Crystal record: Pt2GeSi (Fm-3m)

This crystal was modelled from Ru2GeSi (Fm-3m) by replacing Ru by Pt.

Method
r2SCAN: meta-GGA DFT (VASP), gave the structure
HSE06: hybrid DFT (VASP), at the r2SCAN geometry
PBEsol: plane-wave DFT (VASP), relaxed for itself
MACE-MPA-0: machine-learned potential, relaxed for itself

Computing times, on virtual CPUs of a shared Intel Xeon server
Method | k-points | One run
r2SCAN (VASP) | 11×11×11 | not given
r2SCAN (GPAW) | 11×11×11 | 2.2 min on 2 CPUs
PBEsol (VASP) | 11×11×11 | not given
SCAN+rVV10 (VASP) | 11×11×11 | not given
MS2 (VASP) | 11×11×11 | not given
HSE06 (VASP) | 10×10×10 | not given
MACE-MPA-0 | n/a | under 1 s on 1 CPU
One run is the wall time to compute the 4-atom cell from scratch, at fixed geometry with those k-points, plus any analysis of its bands, orbitals and charges, which differs between methods. HSE06 (VASP) takes its exact exchange from every second k-point along each axis.

A machine-learned potential finds that this structure, once disturbed, distorts and gains at least 303 meV per atom. The Fermi velocity is from interpolated bands, which at times puts it 10 to 20% too low. HSE06 tends to make a metal's bands too wide and its moments too large, so a GGA is often nearer to measurement. The density of states is a broadened average over interpolated bands, and can be 20% or more from the value at the Fermi level itself.

Properties
Formation energy (eV/atom): r2SCAN gives −0.063, PBEsol gives −0.207, MACE-MPA-0 gives −0.150
Volume per atom (Å³): r2SCAN gives 14.99, PBEsol gives 14.82, MACE-MPA-0 gives 15.38
Bulk modulus (GPa): PBEsol gives 188
Density of states at E_F (states/eV per atom): r2SCAN gives 0.35, HSE06 gives 0.26, PBEsol gives 0.38
Shear modulus (GPa): PBEsol gives 17
Debye temperature from elasticity (K): PBEsol gives 152
Highest phonon at Γ (cm⁻¹): PBEsol gives 192, MACE-MPA-0 gives 160
Mean Fermi velocity (10⁵ m/s): r2SCAN gives 9.6, HSE06 gives 12.0, PBEsol gives 9.0

It has no band gap in r2SCAN. It has none in HSE06 either.

Stability
At 0 K, PBEsol finds no imaginary vibration at the zone centre, though MACE-MPA-0 finds it unstable against strain.

Structure
The crystal is cubic (Fm-3m). Its primitive cell in fractional coordinates:
a, b, c = 4.394, 4.394, 4.394 Å; α, β, γ = 60°, 60°, 60°
Si 0.5 0.5 0.5
Ge 0 0 0
Pt 0.25 0.25 0.25
Pt 0.75 0.75 0.75